Relaxed structures: Cr2Nb2C3Si

Biaxial strain was applied to Cr2Nb2C3Si in the (0001) plane. Positive strain is tensile. Indices refer to the conventional cell of the ordered crystal (P3m1). The atoms and the rest of the lattice relaxed, so that the only stress is the imposed one.

Cr2Nb2C3Si (P3m1), -1% biaxial strain in the (0001) plane, spin-polarized, relaxed in LDA (GPAW):
{"group": "P3m1", "cell": {"a": 2.976, "c": 21.966}, "sites": [["C", "1a", 0, 0, 0.5135], ["C", "1a", 0, 0, 0.9904], ["C", "1b", "1/3", "2/3", 0.6142], ["C", "1b", "1/3", "2/3", 0.8886], ["C", "1c", "2/3", "1/3", 0.0911], ["C", "1c", "2/3", "1/3", 0.3932], ["Cr", "1a", 0, 0, 0.8481], ["Cr", "1b", "1/3", "2/3", 0.0426], ["Cr", "1c", "2/3", "1/3", 0.5642], ["Cr", "1c", "2/3", "1/3", 0.9394], ["Nb", "1a", 0, 0, 0.1481], ["Nb", "1a", 0, 0, 0.3363], ["Nb", "1a", 0, 0, 0.6702], ["Nb", "1b", "1/3", "2/3", 0.4533], ["Si", "1b", "1/3", "2/3", 0.2415], ["Si", "1c", "2/3", "1/3", 0.7654]]}

Cr2Nb2C3Si (P3m1), -0.5% biaxial strain in the (0001) plane, spin-polarized, relaxed in LDA (GPAW):
{"group": "P3m1", "cell": {"a": 2.991, "c": 21.86}, "sites": [["C", "1a", 0, 0, 0.5134], ["C", "1a", 0, 0, 0.9904], ["C", "1b", "1/3", "2/3", 0.6143], ["C", "1b", "1/3", "2/3", 0.8885], ["C", "1c", "2/3", "1/3", 0.0911], ["C", "1c", "2/3", "1/3", 0.3931], ["Cr", "1a", 0, 0, 0.8482], ["Cr", "1b", "1/3", "2/3", 0.0426], ["Cr", "1c", "2/3", "1/3", 0.5645], ["Cr", "1c", "2/3", "1/3", 0.9394], ["Nb", "1a", 0, 0, 0.148], ["Nb", "1a", 0, 0, 0.3362], ["Nb", "1a", 0, 0, 0.6701], ["Nb", "1b", "1/3", "2/3", 0.4532], ["Si", "1b", "1/3", "2/3", 0.2414], ["Si", "1c", "2/3", "1/3", 0.7654]]}

Cr2Nb2C3Si (P3m1), +0.5% biaxial strain in the (0001) plane, spin-polarized, relaxed in LDA (GPAW):
{"group": "P3m1", "cell": {"a": 3.021, "c": 21.638}, "sites": [["C", "1a", 0, 0, 0.5134], ["C", "1a", 0, 0, 0.9902], ["C", "1b", "1/3", "2/3", 0.6146], ["C", "1b", "1/3", "2/3", 0.8881], ["C", "1c", "2/3", "1/3", 0.0912], ["C", "1c", "2/3", "1/3", 0.3929], ["Cr", "1a", 0, 0, 0.8482], ["Cr", "1b", "1/3", "2/3", 0.0424], ["Cr", "1c", "2/3", "1/3", 0.5651], ["Cr", "1c", "2/3", "1/3", 0.9395], ["Nb", "1a", 0, 0, 0.1479], ["Nb", "1a", 0, 0, 0.3361], ["Nb", "1a", 0, 0, 0.6702], ["Nb", "1b", "1/3", "2/3", 0.4531], ["Si", "1b", "1/3", "2/3", 0.2413], ["Si", "1c", "2/3", "1/3", 0.7656]]}

Cr2Nb2C3Si (P3m1), +1% biaxial strain in the (0001) plane, spin-polarized, relaxed in LDA (GPAW):
{"group": "P3m1", "cell": {"a": 3.036, "c": 21.513}, "sites": [["C", "1a", 0, 0, 0.5134], ["C", "1a", 0, 0, 0.99], ["C", "1b", "1/3", "2/3", 0.6149], ["C", "1b", "1/3", "2/3", 0.8877], ["C", "1c", "2/3", "1/3", 0.0913], ["C", "1c", "2/3", "1/3", 0.3928], ["Cr", "1a", 0, 0, 0.8483], ["Cr", "1b", "1/3", "2/3", 0.0419], ["Cr", "1c", "2/3", "1/3", 0.5655], ["Cr", "1c", "2/3", "1/3", 0.94], ["Nb", "1a", 0, 0, 0.1477], ["Nb", "1a", 0, 0, 0.3359], ["Nb", "1a", 0, 0, 0.6705], ["Nb", "1b", "1/3", "2/3", 0.4531], ["Si", "1b", "1/3", "2/3", 0.2411], ["Si", "1c", "2/3", "1/3", 0.7658]]}

Cr2Nb2C3Si (P3m1), +1% biaxial strain in the (0001) plane, other dimensions held, spin-polarized, relaxed in LDA (GPAW):
{"group": "P3m1", "cell": {"a": 3.036, "c": 21.748}, "sites": [["C", "1a", 0, 0, 0.5131], ["C", "1a", 0, 0, 0.9903], ["C", "1b", "1/3", "2/3", 0.6144], ["C", "1b", "1/3", "2/3", 0.8881], ["C", "1c", "2/3", "1/3", 0.0914], ["C", "1c", "2/3", "1/3", 0.393], ["Cr", "1a", 0, 0, 0.8488], ["Cr", "1b", "1/3", "2/3", 0.0425], ["Cr", "1c", "2/3", "1/3", 0.5649], ["Cr", "1c", "2/3", "1/3", 0.94], ["Nb", "1a", 0, 0, 0.1476], ["Nb", "1a", 0, 0, 0.3365], ["Nb", "1a", 0, 0, 0.6696], ["Nb", "1b", "1/3", "2/3", 0.4531], ["Si", "1b", "1/3", "2/3", 0.2414], ["Si", "1c", "2/3", "1/3", 0.7654]]}
